Magnetic moments of K2VSi3O9 (R3)

The starting structure is that of K2SnSi3O9 (R3), with Sn replaced by V.

VASP relaxed the atoms and the lattice in PBE+U, with PBE PAW potentials (O, Si, K_sv, V_pv), a 520 eV cutoff, Gaussian smearing of 0.05 eV, U = 3.25 eV on V d and 3×3×3 k-points along the computed cell's own vectors. r2SCAN was run once at that geometry, with no U, from the same starting spins. The spins are collinear and spin–orbit coupling is left out, so no moment has an orbital part. An atom's moment is the part within a sphere round it, so the atoms' moments needn't add up to the cell's. In a test, such moments on V to Ni lay typically 0.2 to 0.4 μB from measured ordered moments. In a test, a search of spin orders like the one below ended with antiparallel spins for three in four known antiferromagnets, and with parallel ones for seven in eight ferromagnets.

Computing times, on virtual CPUs of a shared server
Method | k-points | Work | Runs | Total CPU time
PBE+U (VASP) | 3×3×3 | 1 cell of 30 atoms, relaxed | 3 | 60 min
r2SCAN (VASP) | 3×3×3 | 1 cell of 30 atoms, fixed geometry | 1 | 2.4 h
A total includes any relaxation, mostly from another method's geometry, and further runs for band edges, spin states, other properties or references, whose cells and meshes can differ.

The PBE+U formation energy is against the pure elements, each relaxed by the same method but with no U on V. It includes the fitted corrections of Wang et al. (2021) that the Materials Project uses: −0.687 eV for each O and −1.700 eV for each V. In a test on known compounds, such values lay typically 0.05 eV per atom from measured enthalpies, and over 0.18 in one case of ten. It doesn't show whether the crystal is stable against other compounds.

The crystal is trigonal (R3). Its 30-atom cell in JSON:
{"lattice_angstrom": [[5.0739, 2.9294, 4.9897], [-5.0739, 2.9294, 4.9897], [0.0, -5.8589, 4.9897]], "species": ["O", "O", "O", "O", "O", "O", "O", "O", "O", "O", "O", "O", "O", "O", "O", "O", "O", "O", "Si", "Si", "Si", "Si", "Si", "Si", "K", "K", "K", "K", "V", "V"], "fractional": [[0.6723, 0.975, 0.8996], [0.6408, 0.8774, 0.5724], [0.3686, 0.0919, 0.0922], [0.4156, 0.436, 0.1505], [0.3093, 0.8386, 0.5301], [0.5724, 0.6408, 0.8774], [0.8996, 0.6723, 0.975], [0.0922, 0.3686, 0.0919], [0.0919, 0.0922, 0.3686], [0.975, 0.8996, 0.6723], [0.364, 0.049, 0.7591], [0.436, 0.1505, 0.4156], [0.8774, 0.5724, 0.6408], [0.7591, 0.364, 0.049], [0.1505, 0.4156, 0.436], [0.8386, 0.5301, 0.3093], [0.5301, 0.3093, 0.8386], [0.049, 0.7591, 0.364], [0.9799, 0.5642, 0.4444], [0.4444, 0.9799, 0.5642], [0.1029, 0.902, 0.4861], [0.902, 0.4861, 0.1029], [0.5642, 0.4444, 0.9799], [0.4861, 0.1029, 0.902], [0.2291, 0.7641, 0.0062], [0.4974, 0.4974, 0.4974], [0.0062, 0.2291, 0.7641], [0.7641, 0.0062, 0.2291], [0.258, 0.258, 0.258], [0.7741, 0.7741, 0.7741]]}

Spin moments in μB, in the same order of atoms:
PBE+U: −0.01 −0.01 −0.01 −0.01 0.00 −0.01 −0.01 −0.01 −0.01 −0.01 0.00 −0.01 −0.01 0.00 −0.01 0.00 0.00 0.00 0.00 0.00 0.00 0.00 0.00 0.00 0.00 0.00 0.00 0.00 1.01 1.01
r2SCAN: −0.02 −0.02 −0.02 −0.02 0.00 −0.02 −0.02 −0.02 −0.02 −0.02 0.00 −0.02 −0.02 0.00 −0.02 0.00 0.00 0.00 0.00 0.00 0.00 0.00 0.00 0.00 0.00 0.00 0.00 0.00 1.06 1.08

Property | Method and value
Net spin moment of the 30-atom cell | PBE+U gives 2.00 μB, r2SCAN gives 2.00 μB
Formation energy | PBE+U gives −2.933 eV/atom
Volume | PBE+U gives 14.83 Å³ per atom

In PBE+U the state given has parallel spins, and a gap at the computed k-points. Its spins started with sizes of 3 μB on V. The crystal was first relaxed from a start with parallel spins, and one other pattern of signs was then tried at that geometry. The first state is the one given. The other had antiparallel spins that cancel, and lay within 1 meV per atom of V of it, above or below. So small a difference leaves the true order open. The relaxation kept the symmetry of the atoms and their starting spins. Any distortions of under 0.02 Å were then averaged out.